Relaxed structures: BaAlP2O8

In BaAlP2O8, every P atom was replaced by As or Sb. Each began in the structure of BaAlP2O8, and the atoms and the lattice relaxed within its symmetry.

BaAlP2O8 (P-3m1), relaxed in LDA (VASP):
{"group": "P-3m1", "cell": {"a": 5.031, "c": 7.086}, "sites": [["Al", "1b", 0, 0, 0.5], ["Ba", "1a", 0, 0, 0], ["O", "2d", "1/3", "2/3", 0.0561], ["O", "6i", 0.1674, 0.3348, 0.3408], ["P", "2d", "1/3", "2/3", 0.2718]]}

BaAlP2O8 (P-3m1), relaxed in SCAN+rVV10 (VASP):
{"group": "P-3m1", "cell": {"a": 5.046, "c": 7.163}, "sites": [["Al", "1b", 0, 0, 0.5], ["Ba", "1a", 0, 0, 0], ["O", "2d", "1/3", "2/3", 0.0615], ["O", "6i", 0.1685, 0.3371, 0.3426], ["P", "2d", "1/3", "2/3", 0.274]]}

BaAlAs2O8 (P-3m1), unstable to distortion according to a learned potential, relaxed in PBEsol (our DFT code):
{"group": "P-3m1", "cell": {"a": 5.317, "c": 7.227}, "sites": [["Al", "1b", 0, 0, 0.5], ["As", "2d", "1/3", "2/3", 0.2698], ["Ba", "1a", 0, 0, 0], ["O", "2d", "1/3", "2/3", 0.0366], ["O", "6i", 0.1583, 0.3165, 0.3375]]}

BaAlAs2O8 (P-3m1), unstable to distortion according to a learned potential, relaxed in LDA (VASP):
{"group": "P-3m1", "cell": {"a": 5.285, "c": 7.093}, "sites": [["Al", "1b", 0, 0, 0.5], ["As", "2d", "1/3", "2/3", 0.2662], ["Ba", "1a", 0, 0, 0], ["O", "2d", "1/3", "2/3", 0.0278], ["O", "6i", 0.1574, 0.3148, 0.336]]}

BaAlAs2O8 (P-3m1), unstable to distortion according to a learned potential, relaxed in r2SCAN+D4 (our DFT code):
{"group": "P-3m1", "cell": {"a": 5.301, "c": 7.219}, "sites": [["Al", "1b", 0, 0, 0.5], ["As", "2d", "1/3", "2/3", 0.2712], ["Ba", "1a", 0, 0, 0], ["O", "2d", "1/3", "2/3", 0.0388], ["O", "6i", 0.1593, 0.3187, 0.3395]]}

BaAlAs2O8 (P-3m1), unstable to distortion according to a learned potential, relaxed in SCAN+rVV10 (VASP):
{"group": "P-3m1", "cell": {"a": 5.306, "c": 7.21}, "sites": [["Al", "1b", 0, 0, 0.5], ["As", "2d", "1/3", "2/3", 0.2714], ["Ba", "1a", 0, 0, 0], ["O", "2d", "1/3", "2/3", 0.0372], ["O", "6i", 0.1584, 0.3169, 0.3395]]}

BaAlSb2O8 (P-3m1), unstable to distortion according to a learned potential, relaxed in PBEsol (our DFT code):
{"group": "P-3m1", "cell": {"a": 5.649, "c": 7.137}, "sites": [["Al", "1b", 0, 0, 0.5], ["Ba", "1a", 0, 0, 0], ["O", "2d", "1/3", "2/3", 0.0017], ["O", "6i", 0.1487, 0.2974, 0.3338], ["Sb", "2d", "1/3", "2/3", 0.2647]]}

BaAlSb2O8 (P-3m1), unstable to distortion according to a learned potential, relaxed in LDA (VASP):
{"group": "P-3m1", "cell": {"a": 5.607, "c": 7.021}, "sites": [["Al", "1b", 0, 0, 0.5], ["Ba", "1a", 0, 0, 0], ["O", "2d", "1/3", "2/3", 0.9923], ["O", "6i", 0.148, 0.296, 0.3326], ["Sb", "2d", "1/3", "2/3", 0.2599]]}

BaAlSb2O8 (P-3m1), unstable to distortion according to a learned potential, relaxed in r2SCAN+D4 (our DFT code):
{"group": "P-3m1", "cell": {"a": 5.635, "c": 7.124}, "sites": [["Al", "1b", 0, 0, 0.5], ["Ba", "1a", 0, 0, 0], ["O", "2d", "1/3", "2/3", 0.0026], ["O", "6i", 0.1498, 0.2996, 0.336], ["Sb", "2d", "1/3", "2/3", 0.2653]]}

BaAlSb2O8 (P-3m1), unstable to distortion according to a learned potential, relaxed in SCAN+rVV10 (VASP):
{"group": "P-3m1", "cell": {"a": 5.63, "c": 7.111}, "sites": [["Al", "1b", 0, 0, 0.5], ["Ba", "1a", 0, 0, 0], ["O", "2d", "1/3", "2/3", 0.0005], ["O", "6i", 0.1491, 0.2983, 0.3358], ["Sb", "2d", "1/3", "2/3", 0.2647]]}

BaAlSb2O8 (P-3m1), unstable to distortion according to a learned potential, relaxed in HSE06 (our DFT code):
{"group": "P-3m1", "cell": {"a": 5.638, "c": 7.205}, "sites": [["Al", "1b", 0, 0, 0.5], ["Ba", "1a", 0, 0, 0], ["O", "2d", "1/3", "2/3", 0.0101], ["O", "6i", 0.1502, 0.3005, 0.3376], ["Sb", "2d", "1/3", "2/3", 0.268]]}

BaAlAs2O8 (P-3m1), held on the lattice of BaAlP2O8, relaxed in r2SCAN (our DFT code):
{"group": "P-3m1", "cell": {"a": 5.068, "c": 7.29}, "sites": [["Al", "1b", 0, 0, 0.5], ["As", "2d", "1/3", "2/3", 0.26], ["Ba", "1a", 0, 0, 0], ["O", "2d", "1/3", "2/3", 0.0315], ["O", "6i", 0.157, 0.3141, 0.3371]]}

BaAlAs2O8 (P-3m1), held on the lattice of BaAlP2O8, relaxed in PBEsol (our DFT code):
{"group": "P-3m1", "cell": {"a": 5.072, "c": 7.234}, "sites": [["Al", "1b", 0, 0, 0.5], ["As", "2d", "1/3", "2/3", 0.2559], ["Ba", "1a", 0, 0, 0], ["O", "2d", "1/3", "2/3", 0.0245], ["O", "6i", 0.156, 0.3121, 0.3339]]}

BaAlAs2O8 (P-3m1), held on the lattice of BaAlP2O8, relaxed in LDA (VASP):
{"group": "P-3m1", "cell": {"a": 5.031, "c": 7.086}, "sites": [["Al", "1b", 0, 0, 0.5], ["As", "2d", "1/3", "2/3", 0.2495], ["Ba", "1a", 0, 0, 0], ["O", "2d", "1/3", "2/3", 0.0127], ["O", "6i", 0.1555, 0.3109, 0.3322]]}

BaAlAs2O8 (P-3m1), held on the lattice of BaAlP2O8, relaxed in r2SCAN+D4 (our DFT code):
{"group": "P-3m1", "cell": {"a": 5.06, "c": 7.239}, "sites": [["Al", "1b", 0, 0, 0.5], ["As", "2d", "1/3", "2/3", 0.2581], ["Ba", "1a", 0, 0, 0], ["O", "2d", "1/3", "2/3", 0.0281], ["O", "6i", 0.1571, 0.3142, 0.3363]]}

BaAlAs2O8 (P-3m1), held on the lattice of BaAlP2O8, relaxed in SCAN+rVV10 (VASP):
{"group": "P-3m1", "cell": {"a": 5.046, "c": 7.163}, "sites": [["Al", "1b", 0, 0, 0.5], ["As", "2d", "1/3", "2/3", 0.2544], ["Ba", "1a", 0, 0, 0], ["O", "2d", "1/3", "2/3", 0.0205], ["O", "6i", 0.1565, 0.3129, 0.3353]]}

BaAlAs2O8 (P-3m1), held on the lattice of BaAlP2O8, relaxed in HSE06 (our DFT code):
{"group": "P-3m1", "cell": {"a": 5.06, "c": 7.367}, "sites": [["Al", "1b", 0, 0, 0.5], ["As", "2d", "1/3", "2/3", 0.2616], ["Ba", "1a", 0, 0, 0], ["O", "2d", "1/3", "2/3", 0.0371], ["O", "6i", 0.157, 0.3139, 0.3383]]}
